Relaxed structures: Mo4S3Se5

Biaxial strain was applied to Mo4S3Se5 in the (0001) plane. Positive strain is tensile. The atoms and the rest of the lattice relaxed, so that the only stress is the imposed one.

Mo4S3Se5 (P3m1), -1.6% biaxial strain in the (0001) plane, relaxed in PBE+D3(BJ) (VASP):
{"group": "P3m1", "cell": {"a": 3.177, "c": 25.126}, "sites": [["Mo", "1a", 0, 0, 0.3805], ["Mo", "1a", 0, 0, 0.8757], ["Mo", "1c", "2/3", "1/3", 0.1227], ["Mo", "1c", "2/3", "1/3", 0.6186], ["S", "1a", 0, 0, 0.0613], ["S", "1a", 0, 0, 0.5572], ["S", "1c", "2/3", "1/3", 0.442], ["Se", "1a", 0, 0, 0.1913], ["Se", "1a", 0, 0, 0.6872], ["Se", "1c", "2/3", "1/3", 0.312], ["Se", "1c", "2/3", "1/3", 0.8075], ["Se", "1c", "2/3", "1/3", 0.9439]]}

Mo4S3Se5 (P3m1), -0.8% biaxial strain in the (0001) plane, relaxed in PBE+D3(BJ) (VASP):
{"group": "P3m1", "cell": {"a": 3.203, "c": 25.047}, "sites": [["Mo", "1a", 0, 0, 0.3805], ["Mo", "1a", 0, 0, 0.8757], ["Mo", "1c", "2/3", "1/3", 0.1227], ["Mo", "1c", "2/3", "1/3", 0.6186], ["S", "1a", 0, 0, 0.0615], ["S", "1a", 0, 0, 0.5574], ["S", "1c", "2/3", "1/3", 0.4418], ["Se", "1a", 0, 0, 0.1912], ["Se", "1a", 0, 0, 0.6871], ["Se", "1c", "2/3", "1/3", 0.3121], ["Se", "1c", "2/3", "1/3", 0.8077], ["Se", "1c", "2/3", "1/3", 0.9437]]}

Mo4S3Se5 (P3m1), +0.8% biaxial strain in the (0001) plane, relaxed in PBE+D3(BJ) (VASP):
{"group": "P3m1", "cell": {"a": 3.255, "c": 24.895}, "sites": [["Mo", "1a", 0, 0, 0.3805], ["Mo", "1a", 0, 0, 0.8756], ["Mo", "1c", "2/3", "1/3", 0.1227], ["Mo", "1c", "2/3", "1/3", 0.6187], ["S", "1a", 0, 0, 0.0618], ["S", "1a", 0, 0, 0.5578], ["S", "1c", "2/3", "1/3", 0.4414], ["Se", "1a", 0, 0, 0.1909], ["Se", "1a", 0, 0, 0.6868], ["Se", "1c", "2/3", "1/3", 0.3124], ["Se", "1c", "2/3", "1/3", 0.808], ["Se", "1c", "2/3", "1/3", 0.9433]]}

Mo4S3Se5 (P3m1), +1.6% biaxial strain in the (0001) plane, relaxed in PBE+D3(BJ) (VASP):
{"group": "P3m1", "cell": {"a": 3.281, "c": 24.82}, "sites": [["Mo", "1a", 0, 0, 0.3804], ["Mo", "1a", 0, 0, 0.8756], ["Mo", "1c", "2/3", "1/3", 0.1227], ["Mo", "1c", "2/3", "1/3", 0.6187], ["S", "1a", 0, 0, 0.062], ["S", "1a", 0, 0, 0.558], ["S", "1c", "2/3", "1/3", 0.4412], ["Se", "1a", 0, 0, 0.1907], ["Se", "1a", 0, 0, 0.6867], ["Se", "1c", "2/3", "1/3", 0.3125], ["Se", "1c", "2/3", "1/3", 0.8082], ["Se", "1c", "2/3", "1/3", 0.9431]]}

Mo4S3Se5 (P3m1), +1.6% biaxial strain in the (0001) plane, other dimensions held, relaxed in PBE+D3(BJ) (VASP):
{"group": "P3m1", "cell": {"a": 3.281, "c": 24.972}, "sites": [["Mo", "1a", 0, 0, 0.3804], ["Mo", "1a", 0, 0, 0.8756], ["Mo", "1c", "2/3", "1/3", 0.1227], ["Mo", "1c", "2/3", "1/3", 0.6188], ["S", "1a", 0, 0, 0.0623], ["S", "1a", 0, 0, 0.5584], ["S", "1c", "2/3", "1/3", 0.4409], ["Se", "1a", 0, 0, 0.1904], ["Se", "1a", 0, 0, 0.6864], ["Se", "1c", "2/3", "1/3", 0.3128], ["Se", "1c", "2/3", "1/3", 0.8086], ["Se", "1c", "2/3", "1/3", 0.9428]]}
